Relaxed structures: WSSe

Sheets with different numbers of (0001) layers were taken from layered WSSe, stacked as in the bulk. Each sheet stands free in vacuum, and its atoms and in-plane lattice relaxed.

WSSe (P3m1), relaxed in PBE+D3(BJ) (VASP):
{"group": "P3m1", "cell": {"a": 3.216, "c": 24.917}, "sites": [["S", "1b", "1/3", "2/3", 0.4405], ["S", "1b", "1/3", "2/3", 0.807], ["S", "1c", "2/3", "1/3", 0.1905], ["S", "1c", "2/3", "1/3", 0.6904], ["Se", "1b", "1/3", "2/3", 0.3096], ["Se", "1b", "1/3", "2/3", 0.9379], ["Se", "1c", "2/3", "1/3", 0.0596], ["Se", "1c", "2/3", "1/3", 0.5595], ["W", "1b", "1/3", "2/3", 0.1287], ["W", "1b", "1/3", "2/3", 0.6286], ["W", "1c", "2/3", "1/3", 0.3787], ["W", "1c", "2/3", "1/3", 0.8689]]}

A sheet of WSSe (P3m1), 1 layer, relaxed in PBE+D3(BJ) (VASP):
3
Lattice="3.2217 0 0 -1.6108 2.7901 0 0 0 16.2618" pbc="T T F"
Se 1.611 0.93 6.499
W 0 1.86 8.22
S 1.611 0.93 9.763

A sheet of WSSe (P3m1), 2 layers, relaxed in PBE+D3(BJ) (VASP):
6
Lattice="3.2186 0 0 -1.6093 2.7874 0 0 0 22.4837" pbc="T T F"
Se 1.609 0.929 6.485
W 0 1.858 8.207
S 1.609 0.929 9.748
Se 0 1.858 12.735
W 1.609 0.929 14.455
S 0 1.858 15.999

A sheet of WSSe (P3m1), 3 layers, relaxed in PBE+D3(BJ) (VASP):
9
Lattice="3.2173 0 0 -1.6086 2.7862 0 0 0 28.7045" pbc="T T F"
Se 1.609 0.929 6.469
W 0 1.858 8.191
S 1.609 0.929 9.733
Se 0 1.858 12.722
W 1.609 0.929 14.442
S 0 1.858 15.984
Se 1.609 0.929 18.971
W 0 1.858 20.692
S 1.609 0.929 22.237

A sheet of WSSe (P3m1), 4 layers, relaxed in PBE+D3(BJ) (VASP):
12
Lattice="3.2173 0 0 -1.6086 2.7862 0 0 0 34.8662" pbc="T T F"
Se 1.609 0.929 6.467
W 0 1.857 8.189
S 1.609 0.929 9.731
Se 0 1.857 12.713
W 1.609 0.929 14.433
S 0 1.857 15.975
Se 1.609 0.929 18.953
W 0 1.857 20.673
S 1.609 0.929 22.214
S 0 1.857 25.136
W 1.609 0.929 26.678
Se 0 1.857 28.399
